Magnetic moments of FeZnSi2O6 (C2/c)

The starting structure is Materials Project mp-1255447.

Method
VASP relaxed the atoms and the lattice in PBE+U, with PBE PAW potentials (O, Si, Fe_pv, Zn), a 520 eV cutoff, Gaussian smearing of 0.05 eV, U = 5.3 eV on Fe d and 4×4×5 k-points along the computed cell's own vectors. r2SCAN was run once at that geometry, with no U, from the same starting spins. The spins are collinear and spin–orbit coupling is left out, so no moment has an orbital part. An atom's moment is the part within a sphere round it, so the atoms' moments needn't add up to the cell's. In a test, such moments on V to Ni lay typically 0.2 to 0.4 μB from measured ordered moments. In a test, a search of spin orders like the one below ended with antiparallel spins for three in four known antiferromagnets, and with parallel ones for seven in eight ferromagnets.

Computing times, on virtual CPUs of a shared Intel Xeon server
Method | k-points | Work | Runs | Total CPU time
PBE+U (VASP) | 4×4×5 | 1 cell of 20 atoms, relaxed | 5 | 2.8 h
r2SCAN (VASP) | 4×4×5 | 1 cell of 20 atoms, fixed geometry | 1 | 49 min
A total includes any relaxation, mostly from another method's geometry, and further runs for band edges, spin states, other properties or references, whose cells and meshes can differ.

The PBE+U formation energy is against the pure elements, each relaxed by the same method but with no U on Fe. It includes the fitted corrections of Wang et al. (2021) that the Materials Project uses: −0.687 eV for each O and −2.256 eV for each Fe. In a test on known compounds, such values lay typically 0.05 eV per atom from measured enthalpies, and over 0.18 in one case of ten. It doesn't show whether the crystal is stable against other compounds.

Structure
The crystal is monoclinic, C2/c (No. 15), with a = 9.875 Å, b = 9.420 Å, c = 5.399 Å, β = 111.0°. These and the sites are of the conventional cell, and the computed one has 20 atoms.

Element | Site | Position | Spin moment in PBE+U (μB) | Spin moment in r2SCAN (μB)
O | 8f | 0.3556, 0.0222, 0.0410 | 0.00 | 0.00
O | 8f | 0.1169, 0.7357, 0.1227 | 0.02 | 0.04
O | 8f | 0.1247, 0.0840, 0.1604 | 0.03 | 0.06
Si | 8f | 0.3037, 0.0830, 0.2790 | 0.00 | 0.00
Fe | 4e | 0, 0.1038, 3/4 | 3.76 | 3.67
Zn | 4e | 0, 0.2361, 1/4 | 0.00 | 0.00

Results
Net spin moment of the 20-atom cell: PBE+U gives 8.00 μB, r2SCAN gives 8.00 μB
Formation energy: PBE+U gives −2.616 eV/atom
Volume: PBE+U gives 11.72 Å³ per atom

In PBE+U the state given has parallel spins, and a gap at the computed k-points. Its spins started with sizes of 5 μB on Fe. The crystal was first relaxed from a start with parallel spins, and one other pattern of signs was then tried at that geometry. The first state is the one given. The other had antiparallel spins that cancel, and lay within 1 meV per atom of Fe of it, above or below. So small a difference leaves the true order open. The relaxation kept the symmetry of the atoms and their starting spins. Any distortions of under 0.02 Å were then averaged out.